Computed properties of NaPb3 (P4/mmm)

This crystal was derived from CaPb3 (Pm-3m) by replacing Ca by Eu, then replacing Eu by Na.

We optimised the atoms and lattice with plane-wave PBEsol in VASP, keeping the symmetry.

Computing times, on virtual CPUs of a shared Intel Xeon server
Method | k-points | One run
PBEsol (VASP) | 7×7×4 | 90 s on 2 CPUs
SCAN (VASP) | 7×7×4 | 4.9 min on 4 CPUs
One run is the wall time to compute the 8-atom cell from scratch, at fixed geometry with those k-points, plus any analysis of its bands, orbitals and charges, which differs between methods.

The density of states is a broadened average over interpolated bands, and can be 20% or more from the value at the Fermi level itself. A review of the runs doubts the shear modulus from PBEsol (VASP), as the k-mesh, or the interpolation on it, may be too coarse.

Tetragonal, P4/mmm (No. 123), with a = 4.785 Å, c = 4.974 Å
Na 1a (0, 0, 0)
Pb 2e (0, 1/2, 1/2), 1c (1/2, 1/2, 0)

Formation energy (eV/atom): PBEsol gives −0.128
Volume per atom (Å³): PBEsol gives 28.48
Bulk modulus (GPa): PBEsol gives 38
Density of states within 0.4 eV of E_F (states/eV per atom): PBEsol gives 0.42
Shear modulus (GPa): PBEsol gives 9
Debye temperature from elasticity (K): PBEsol gives 106

It has no band gap in PBEsol, and the states at the Fermi level are mainly Pb p.

A sample of this composition has been made, with a cell that fits Pm-3m (quoted by Lee et al., 2024).

At 0 K, PBEsol finds no imaginary vibration at the zone centre. The machine-learned potential MACE-MPA-0 relaxes the crystal into a higher symmetry, or very nearly so.